Relaxed structures: HfSiC2

In HfSiC2, one C atom in 16 (next to 1 Si) was replaced by N, P or As. All runs used one cell of 32 atoms, in which the atoms and the lattice relaxed.

HfSiC2 (P3m1), relaxed in r2SCAN (VASP):
{"group": "P3m1", "cell": {"a": 3.32, "c": 10.962}, "sites": [["C", "1a", 0, 0, 0.7239], ["C", "1b", "1/3", "2/3", 0.0029], ["C", "1b", "1/3", "2/3", 0.4992], ["C", "1c", "2/3", "1/3", 0.2778], ["Hf", "1a", 0, 0, 0.9266], ["Hf", "1b", "1/3", "2/3", 0.2019], ["Si", "1b", "1/3", "2/3", 0.6736], ["Si", "1c", "2/3", "1/3", 0.4462]]}

N substituting for C (next to 1 Si) in HfSiC2 (P3m1), 1 in 16, spin-polarized, relaxed in r2SCAN (VASP):
{"group": "P3m1", "cell": {"a": 6.619, "c": 10.945}, "sites": [["C", "1b", "1/3", "2/3", 0.4991], ["C", "1b", "1/3", "2/3", 0.9964], ["C", "1c", "2/3", "1/3", 0.7241], ["C", "3d", 0.0035, 0.5018, 0.2765], ["C", "3d", 0.1662, 0.3323, 0.7221], ["C", "3d", 0.3323, 0.1662, 0.4968], ["C", "3d", 0.3324, 0.1662, 0.0082], ["Hf", "1b", "1/3", "2/3", 0.1937], ["Hf", "1c", "2/3", "1/3", 0.9319], ["Hf", "3d", 0.1646, 0.3291, 0.926], ["Hf", "3d", 0.3318, 0.1659, 0.204], ["N", "1a", 0, 0, 0.284], ["Si", "1a", 0, 0, 0.448], ["Si", "1b", "1/3", "2/3", 0.6741], ["Si", "3d", 0.0022, 0.5011, 0.4452], ["Si", "3d", 0.333, 0.1665, 0.6734]]}

N substituting for C (next to 1 Si) in HfSiC2 (P3m1), 1 in 16, spin-polarized, relaxed in PBE (VASP):
{"group": "P3m1", "cell": {"a": 6.647, "c": 11.008}, "sites": [["C", "1b", "1/3", "2/3", 0.4992], ["C", "1b", "1/3", "2/3", 0.9964], ["C", "1c", "2/3", "1/3", 0.7237], ["C", "3d", 0.0032, 0.5016, 0.2769], ["C", "3d", 0.1662, 0.3323, 0.7221], ["C", "3d", 0.3324, 0.1662, 0.497], ["C", "3d", 0.3328, 0.1664, 0.0078], ["Hf", "1b", "1/3", "2/3", 0.1934], ["Hf", "1c", "2/3", "1/3", 0.9309], ["Hf", "3d", 0.1647, 0.3293, 0.9258], ["Hf", "3d", 0.3312, 0.1656, 0.2034], ["N", "1a", 0, 0, 0.2844], ["Si", "1a", 0, 0, 0.4487], ["Si", "1b", "1/3", "2/3", 0.6743], ["Si", "3d", 0.002, 0.501, 0.4456], ["Si", "3d", 0.3331, 0.1665, 0.6737]]}

P substituting for C (next to 1 Si) in HfSiC2 (P3m1), 1 in 16, spin-polarized, relaxed in r2SCAN (VASP):
{"group": "P3m1", "cell": {"a": 6.678, "c": 11.191}, "sites": [["C", "1b", "1/3", "2/3", 0.0099], ["C", "1b", "1/3", "2/3", 0.4985], ["C", "1c", "2/3", "1/3", 0.7264], ["C", "3d", 0.1679, 0.3359, 0.7242], ["C", "3d", 0.3302, 0.1651, 0.9926], ["C", "3d", 0.3375, 0.1687, 0.5071], ["C", "3d", 0.5022, 0.0043, 0.2795], ["Hf", "1b", "1/3", "2/3", 0.2061], ["Hf", "1c", "2/3", "1/3", 0.9235], ["Hf", "3d", 0.1686, 0.3373, 0.924], ["Hf", "3d", 0.3652, 0.1826, 0.1855], ["P", "1a", 0, 0, 0.2834], ["Si", "1a", 0, 0, 0.4761], ["Si", "1b", "1/3", "2/3", 0.6719], ["Si", "3d", 0.3375, 0.1687, 0.6779], ["Si", "3d", 0.5004, 0.0008, 0.4466]]}

P substituting for C (next to 1 Si) in HfSiC2 (P3m1), 1 in 16, spin-polarized, relaxed in PBE (VASP):
{"group": "P3m1", "cell": {"a": 6.698, "c": 11.259}, "sites": [["C", "1b", "1/3", "2/3", 0.0095], ["C", "1b", "1/3", "2/3", 0.498], ["C", "1c", "2/3", "1/3", 0.7261], ["C", "3d", 0.1678, 0.3356, 0.7236], ["C", "3d", 0.3306, 0.1653, 0.993], ["C", "3d", 0.3381, 0.169, 0.5072], ["C", "3d", 0.5024, 0.0048, 0.2794], ["Hf", "1b", "1/3", "2/3", 0.2049], ["Hf", "1c", "2/3", "1/3", 0.9227], ["Hf", "3d", 0.1687, 0.3374, 0.9238], ["Hf", "3d", 0.3634, 0.1817, 0.1852], ["P", "1a", 0, 0, 0.2855], ["Si", "1a", 0, 0, 0.4782], ["Si", "1b", "1/3", "2/3", 0.6717], ["Si", "3d", 0.3372, 0.1686, 0.6782], ["Si", "3d", 0.5005, 0.001, 0.4468]]}

As substituting for C (next to 1 Si) in HfSiC2 (P3m1), 1 in 16, spin-polarized, relaxed in r2SCAN (VASP):
{"group": "P3m1", "cell": {"a": 6.69, "c": 11.23}, "sites": [["As", "1a", 0, 0, 0.2846], ["C", "1b", "1/3", "2/3", 0.011], ["C", "1b", "1/3", "2/3", 0.4982], ["C", "1c", "2/3", "1/3", 0.7266], ["C", "3d", 0.1682, 0.3364, 0.7244], ["C", "3d", 0.3304, 0.1652, 0.9908], ["C", "3d", 0.3383, 0.1691, 0.5086], ["C", "3d", 0.5029, 0.0058, 0.2794], ["Hf", "1b", "1/3", "2/3", 0.2072], ["Hf", "1c", "2/3", "1/3", 0.9221], ["Hf", "3d", 0.1691, 0.3381, 0.9238], ["Hf", "3d", 0.3695, 0.1847, 0.1828], ["Si", "1a", 0, 0, 0.4822], ["Si", "1b", "1/3", "2/3", 0.6715], ["Si", "3d", 0.3384, 0.1692, 0.6786], ["Si", "3d", 0.5005, 0.001, 0.4465]]}

As substituting for C (next to 1 Si) in HfSiC2 (P3m1), 1 in 16, spin-polarized, relaxed in PBE (VASP):
{"group": "P3m1", "cell": {"a": 6.711, "c": 11.3}, "sites": [["As", "1a", 0, 0, 0.2869], ["C", "1b", "1/3", "2/3", 0.011], ["C", "1b", "1/3", "2/3", 0.4978], ["C", "1c", "2/3", "1/3", 0.7266], ["C", "3d", 0.1681, 0.3361, 0.7237], ["C", "3d", 0.3303, 0.1651, 0.9909], ["C", "3d", 0.3392, 0.1696, 0.5087], ["C", "3d", 0.5031, 0.0063, 0.2794], ["Hf", "1b", "1/3", "2/3", 0.206], ["Hf", "1c", "2/3", "1/3", 0.9217], ["Hf", "3d", 0.1692, 0.3384, 0.9233], ["Hf", "3d", 0.3684, 0.1842, 0.1822], ["Si", "1a", 0, 0, 0.4853], ["Si", "1b", "1/3", "2/3", 0.6713], ["Si", "3d", 0.3383, 0.1691, 0.6789], ["Si", "3d", 0.5006, 0.0011, 0.4466]]}
